Relaxed structures: HfZr3Co4

One point defect at a time was put into HfZr3Co4: Co-on-Zr antisite (site 1 of 2); Zr vacancy (site 2 of 2). The perfect cell has 32 atoms. Its lattice was held, and the atoms relaxed.

A neutral Co-on-Zr antisite (site 1 of 2) in HfZr3Co4 (Pmmm), 32-atom cell, spin-polarized, relaxed in r2SCAN:
{"group": "Fmmm", "cell": {"a": 8.907, "b": 12.576, "c": 17.919}, "sites": [["Co", "4a", 0, 0, 0], ["Co", "16k", 0.25, 0.1236, 0.25], ["Co", "16m", 0, 0.1248, 0.3749], ["Co", "16m", 0, 0.1252, 0.1272], ["Co", "16o", 0.2487, 0.1253, 0.5], ["Hf", "8c", 0, 0.25, 0.25], ["Hf", "8i", 0, 0, 0.2532], ["Zr", "4b", 0, 0, 0.5], ["Zr", "8h", 0, 0.2396, 0], ["Zr", "16j", 0.25, 0.25, 0.1256], ["Zr", "16n", 0.2389, 0, 0.1208]]}

A neutral Co-on-Zr antisite (site 1 of 2) in HfZr3Co4 (Pmmm), 32-atom cell, spin-polarized, relaxed in PBEsol:
{"group": "Fmmm", "cell": {"a": 8.83, "b": 12.497, "c": 17.763}, "sites": [["Co", "4b", 0, 0, 0.5], ["Co", "16k", 0.25, 0.1214, 0.25], ["Co", "16m", 0, 0.1229, 0.3606], ["Co", "16m", 0, 0.1305, 0.122], ["Co", "16o", 0.2184, 0.1398, 0], ["Hf", "8c", 0, 0.25, 0.25], ["Hf", "8i", 0, 0, 0.2393], ["Zr", "4a", 0, 0, 0], ["Zr", "8h", 0, 0.2113, 0.5], ["Zr", "16j", 0.25, 0.25, 0.1257], ["Zr", "16n", 0.2263, 0, 0.3892]]}

A neutral Zr vacancy (site 2 of 2) in HfZr3Co4 (Pmmm), 32-atom cell, relaxed in r2SCAN:
{"group": "Fmm2", "cell": {"a": 8.907, "b": 12.576, "c": 17.919}, "sites": [["Co", "8c", 0, 0.1262, 0.7323], ["Co", "8c", 0, 0.1272, 0.0197], ["Co", "8c", 0, 0.1303, 0.4968], ["Co", "8c", 0, 0.1314, 0.2525], ["Co", "16e", 0.2074, 0.1446, 0.3736], ["Co", "16e", 0.2494, 0.1203, 0.127], ["Hf", "8b", 0.25, 0.25, 0.2505], ["Hf", "8d", 0.2255, 0, 0.7644], ["Zr", "4a", 0, 0, 0.1372], ["Zr", "4a", 0, 0, 0.3745], ["Zr", "4a", 0, 0, 0.6136], ["Zr", "8b", 0.25, 0.25, 0.499], ["Zr", "8c", 0, 0.202, 0.8743], ["Zr", "8c", 0, 0.2492, 0.6257], ["Zr", "8d", 0.2209, 0, 0.9835]]}

A neutral Zr vacancy (site 2 of 2) in HfZr3Co4 (Pmmm), 32-atom cell, relaxed in PBEsol:
{"group": "Fmm2", "cell": {"a": 8.83, "b": 12.497, "c": 17.763}, "sites": [["Co", "8c", 0, 0.1248, 0.7318], ["Co", "8c", 0, 0.1258, 0.0194], ["Co", "8c", 0, 0.1319, 0.496], ["Co", "8c", 0, 0.1327, 0.2533], ["Co", "16e", 0.2036, 0.1468, 0.3742], ["Co", "16e", 0.2494, 0.1191, 0.1268], ["Hf", "8b", 0.25, 0.25, 0.2499], ["Hf", "8d", 0.2257, 0, 0.7651], ["Zr", "4a", 0, 0, 0.1384], ["Zr", "4a", 0, 0, 0.3745], ["Zr", "4a", 0, 0, 0.6122], ["Zr", "8b", 0.25, 0.25, 0.4996], ["Zr", "8c", 0, 0.1965, 0.8742], ["Zr", "8c", 0, 0.2493, 0.6257], ["Zr", "8d", 0.222, 0, 0.9831]]}
